Relaxed structures: Ru2CTe

Biaxial strain was applied to Ru2CTe in the (001) plane. Positive strain is tensile. Indices refer to the conventional cell of the ordered crystal (Pmn21). The atoms and the rest of the lattice relaxed, so that the only stress is the imposed one.

Ru2CTe (Pmn21), -1.6% biaxial strain in the (001) plane, relaxed in PBE (VASP):
{"group": "Pmn2_1", "cell": {"a": 2.995, "b": 7.356, "c": 5.62}, "sites": [["C", "2a", 0, 0.0862, 0.3923], ["Ru", "2a", 0, 0.0715, 0.7398], ["Ru", "2a", 0, 0.7208, 0.873], ["Te", "2a", 0, 0.3717, 0.9948]]}

Ru2CTe (Pmn21), -0.8% biaxial strain in the (001) plane, relaxed in PBE (VASP):
{"group": "Pmn2_1", "cell": {"a": 3.02, "b": 7.416, "c": 5.558}, "sites": [["C", "2a", 0, 0.0883, 0.3918], ["Ru", "2a", 0, 0.0694, 0.7422], ["Ru", "2a", 0, 0.7205, 0.8731], ["Te", "2a", 0, 0.3712, 0.993]]}

Ru2CTe (Pmn21), +0.8% biaxial strain in the (001) plane, relaxed in PBE (VASP):
{"group": "Pmn2_1", "cell": {"a": 3.068, "b": 7.535, "c": 5.441}, "sites": [["C", "2a", 0, 0.0917, 0.3904], ["Ru", "2a", 0, 0.0656, 0.746], ["Ru", "2a", 0, 0.7207, 0.8737], ["Te", "2a", 0, 0.3702, 0.9898]]}

Ru2CTe (Pmn21), +1.6% biaxial strain in the (001) plane, relaxed in PBE (VASP):
{"group": "Pmn2_1", "cell": {"a": 3.093, "b": 7.595, "c": 5.379}, "sites": [["C", "2a", 0, 0.0935, 0.3896], ["Ru", "2a", 0, 0.0635, 0.748], ["Ru", "2a", 0, 0.7209, 0.8743], ["Te", "2a", 0, 0.3697, 0.9881]]}

Ru2CTe (Pmn21), +1.6% biaxial strain in the (001) plane, other dimensions held, relaxed in PBE (VASP):
{"group": "Pmn2_1", "cell": {"a": 3.093, "b": 7.595, "c": 5.499}, "sites": [["C", "2a", 0, 0.0912, 0.3915], ["Ru", "2a", 0, 0.0649, 0.7445], ["Ru", "2a", 0, 0.7228, 0.8727], ["Te", "2a", 0, 0.3692, 0.9913]]}
